Computed properties of YV2O6 (C2/m)

This crystal was derived from ScV2O6 (Cm) by replacing Sc by Y.

How was it computed?
The geometry is from r2SCAN (VASP, 520 eV cutoff) under symmetry constraints. Values from PBEsol (GPAW) and the machine-learned potential SevenNet-0 follow a separate relaxation.

Computing times, on virtual CPUs of a shared AMD EPYC server
Method | k-points | One run
r2SCAN (VASP) | 10×10×5 | not given
PBEsol (GPAW) | 10×10×5 | 11 min on 8 CPUs
SevenNet-0 | n/a | under 1 s on 1 CPU
One run is the wall time to compute the 9-atom cell from scratch, at fixed geometry with those k-points, plus any analysis of its bands, orbitals and charges, which differs between methods.

A machine-learned potential finds that this structure, once disturbed, distorts and gains at least 13 meV per atom. r2SCAN often misses the gap of magnetic compounds like this one. The spins were started parallel, and another order may lie lower.

Where are the atoms?
data_YV2O6
_symmetry_space_group_name_H-M 'C2/m'
_symmetry_Int_Tables_number 12
_cell_length_a 10.27
_cell_length_b 3.663
_cell_length_c 6.913
_cell_angle_alpha 90
_cell_angle_beta 103.78
_cell_angle_gamma 90
loop_
_atom_site_label
_atom_site_fract_x
_atom_site_fract_y
_atom_site_fract_z
O1 0.593 0 0.2338
O2 0.2699 0 0.1152
O3 0.1274 0 0.6147
Y1 0 0.5 0.5
V1 0.738 0 0.1699

What is known of its stability?
At 0 K, SevenNet-0 finds it unstable, with imaginary vibration at the zone centre (down to 130i cm⁻¹).

What does the calculation predict?
Formation energy (eV/atom): r2SCAN gives −3.017, PBEsol gives −2.742
Spin moment per atom (μB): r2SCAN gives 0.11, PBEsol gives 0.11
Volume per atom (Å³): r2SCAN gives 14.03, PBEsol gives 14.10, SevenNet-0 gives 15.61
Bulk modulus (GPa): SevenNet-0 gives 103

It has no band gap in r2SCAN. PBEsol+DMFT in the program w2dynamics has no result, as its self-consistent loop didn't settle.